Crystal record: Lu2SbTe (P4/mmm)

Lu2SbTe was built from Sc2SbTe (P4/mmm) by replacing Sc by Lu.

Method
Structure relaxed by PBEsol in the program VASP. Relaxed separately: the machine-learned potential PET-OMAD-S and r2SCAN (VASP).

Computing times, on virtual CPUs of a shared Intel Xeon server
Method | k-points | One run
PBEsol (VASP) | 9×9×6 | 1.7 min on 1 CPU
r2SCAN (VASP) | 9×9×6 | 3.6 min on 1 CPU
OFR2 (VASP) | 9×9×6 | 2.4 min on 1 CPU
HSE06 (VASP) | 8×8×6 | 32 min on 16 CPUs
PET-OMAD-S | n/a | under 1 s on 1 CPU
One run is the wall time to compute the 4-atom cell from scratch, at fixed geometry with those k-points, plus any analysis of its bands, orbitals and charges, which differs between methods. HSE06 (VASP) takes its exact exchange from every second k-point along each axis.

The thermal expansion is from quasi-harmonic theory to first order, for the perfect crystal. Against 85 measured crystals, PBEsol's mean coefficient was typically 8% off in insulators and 12% in metals, mostly too low, and one time in ten a quarter off or more. The phonons were computed in supercells, with k-meshes of their own and a smearing of 0.3 eV. Against 17 measured crystals, PBEsol was typically 15% off along one axis, and one time in ten a third off or more. The c axis is each cell's own axis of highest symmetry.

Structure
The crystal is tetragonal (P4/mmm). Its primitive cell in JSON:
{"lattice_angstrom": [[4.2311, 0.0, 0.0], [0.0, 4.2311, 0.0], [0.0, 0.0, 5.9687]], "species": ["Lu", "Lu", "Sb", "Te"], "fractional": [[0.0, 0.0, 0.0], [0.5, 0.5, 0.5], [0.0, 0.0, 0.5], [0.5, 0.5, 0.0]]}

Stability
At 0 K, PBEsol finds no imaginary vibration at the zone centre, though PET-OMAD-S finds it unstable against strain.

Properties
Property | Method and value
Formation energy (eV/atom) | PBEsol gives −1.114, PET-OMAD-S gives −0.993, r2SCAN gives −1.288
Volume per atom (Å³) | PBEsol gives 26.71, PET-OMAD-S gives 27.55, r2SCAN gives 27.74
Mean linear thermal expansion coefficient at 300 K (10⁻⁶/K) | PBEsol gives 11.9
Thermal expansion coefficient across the c axis at 300 K (10⁻⁶/K) | PBEsol gives 12.3

It has no band gap in PBEsol, and the states at the Fermi level are mainly Lu d. It has none in HSE06 either.